Ga3Al3B2Sb8 (R3m)

This crystal was built from Ga3Al3B2P8 (R3m; itself made from GaP by substitution) by replacing P by Sb.

Structure relaxed by r2SCAN in a DFT program. Relaxed separately: PBEsol and the machine-learned potential PET-MAD-S 1.6.

Computing times, on virtual CPUs of a shared AMD EPYC server
Method | k-points | One run
r2SCAN | 7×7×7 | 3.1 min on 4 CPUs
PBEsol | 7×7×7 | 2.4 min on 2 CPUs
HSE06 | 4×4×4 | 2.1 min on 6 CPUs
HISS+SOC | 4×4×4 | 5.2 min on 16 CPUs
PET-MAD-S 1.6 | n/a | under 1 s on 1 CPU
One run is the wall time to compute the 16-atom cell from scratch, at fixed geometry with those k-points, plus any analysis of its bands, orbitals and charges, which differs between methods. Semilocal runs correct the energies, forces and stresses of HSE06 for a coarse k-mesh, and a single run's time leaves them out.

The hardness isn't simulated, but is estimated as 0.151 times the shear modulus, by Teter's empirical rule. In tests on known covalent crystals, that was typically within 20% of the measured hardness, and at times 50% off. It leaves out the hardening of real samples by alloying, dopants and other defects.

The crystal is trigonal (R3m). Its primitive cell in POSCAR format:
Ga3Al3B2Sb8
1.0
-2.1001 3.6375 0
2.1001 3.6375 0
-2.1001 -1.2125 -27.6353
B Al Sb Ga
2 3 8 3
Direct
0.0035 0.9929 0.9894
0.3723 0.2554 0.8831
0.7452 0.5097 0.7645
0.1224 0.7552 0.6328
0.6297 0.7406 0.1109
0.0309 0.9382 0.9073
0.4 0.1999 0.7999
0.7773 0.4454 0.6681
0.1546 0.6908 0.5363
0.5313 0.9374 0.4061
0.9079 0.1841 0.2762
0.2846 0.4308 0.1462
0.662 0.676 0.014
0.4994 0.0011 0.5017
0.8761 0.2478 0.3717
0.2528 0.4945 0.2417

At 0 K, r2SCAN finds no imaginary vibration at the zone centre.

Property | Method and value
Formation energy (eV/atom) | r2SCAN gives 0.018, PBEsol gives 0.127, PET-MAD-S 1.6 gives 0.010
Volume per atom (Å³) | r2SCAN gives 26.39, PBEsol gives 26.02, PET-MAD-S 1.6 gives 26.34
Bulk modulus (GPa) | PBEsol gives 59, PET-MAD-S 1.6 gives 57
Vickers hardness estimate (GPa) | PBEsol gives 5.0, PET-MAD-S 1.6 gives 5.3

It has no band gap in r2SCAN.